Relaxed structures: RuCo4Cu9

The amount of Rh in RuCo4Cu9 was varied, by putting it in place of one Co atom (site 1 of 2) in cells of 42 and 14 atoms. In each cell the atoms and the lattice relaxed.

Rh substituting for Co (site 1 of 2) in RuCo4Cu9 (P-6m2), 8.33% Rh, spin-polarized, relaxed in PBEsol:
{"group": "P31m", "cell": {"a": 4.347, "c": 29.266}, "sites": [["Co", "1a", 0, 0, 0.2177], ["Co", "2b", "1/3", "2/3", 0.2177], ["Co", "2b", "1/3", "2/3", 0.7826], ["Co", "3c", 0, 0.6668, 0.429], ["Co", "3c", 0, 0.6669, 0.5694], ["Cu", "1a", 0, 0, 0.0767], ["Cu", "1a", 0, 0, 0.3589], ["Cu", "1a", 0, 0, 0.4992], ["Cu", "1a", 0, 0, 0.6396], ["Cu", "1a", 0, 0, 0.9254], ["Cu", "2b", "1/3", "2/3", 0.0767], ["Cu", "2b", "1/3", "2/3", 0.3589], ["Cu", "2b", "1/3", "2/3", 0.4992], ["Cu", "2b", "1/3", "2/3", 0.6393], ["Cu", "2b", "1/3", "2/3", 0.9257], ["Cu", "3c", 0, 0.6638, 0.7104], ["Cu", "3c", 0, 0.6639, 0.8547], ["Cu", "3c", 0, 0.6667, 0.2877], ["Cu", "3c", 0, 0.6667, 0.1477], ["Rh", "1a", 0, 0, 0.7826], ["Ru", "3c", 0, 0.6667, 0.0011]]}

Rh substituting for Co (site 1 of 2) in RuCo4Cu9 (P-6m2), 25% Rh, spin-polarized, relaxed in PBEsol:
14
Lattice="2.5337 0 0 -1.2669 2.1943 0 0 0 29.2289" pbc="T T T"
Ru 0 0 0.08
Cu 0 1.463 2.275
Cu 0 0 4.339
Co 0 1.463 6.375
Cu 0 0 8.411
Cu 0 1.463 10.478
Co 0 0 12.514
Cu 0 1.463 14.554
Co 0 0 16.594
Cu 0 1.463 18.629
Cu 0 0 20.684
Rh 0 1.463 22.875
Cu 0 0 25.063
Cu 0 1.463 27.117

Rh substituting for Co (site 1 of 2) in RuCo4Cu9 (P-6m2), 25% Rh, spin-polarized, relaxed in HSE06 (doubtful):
14
Lattice="2.5703 0 0 -1.2852 2.226 0 0 0 30.1749" pbc="T T T"
Ru 0 0 0.027
Cu 0 1.484 2.252
Cu 0 0 4.377
Co 0 1.484 6.528
Cu 0 0 8.658
Cu 0 1.484 10.781
Co 0 0 12.906
Cu 0 1.484 15.063
Co 0 0 17.216
Cu 0 1.484 19.352
Cu 0 0 21.468
Rh 0 1.484 23.667
Cu 0 0 25.872
Cu 0 1.484 27.971
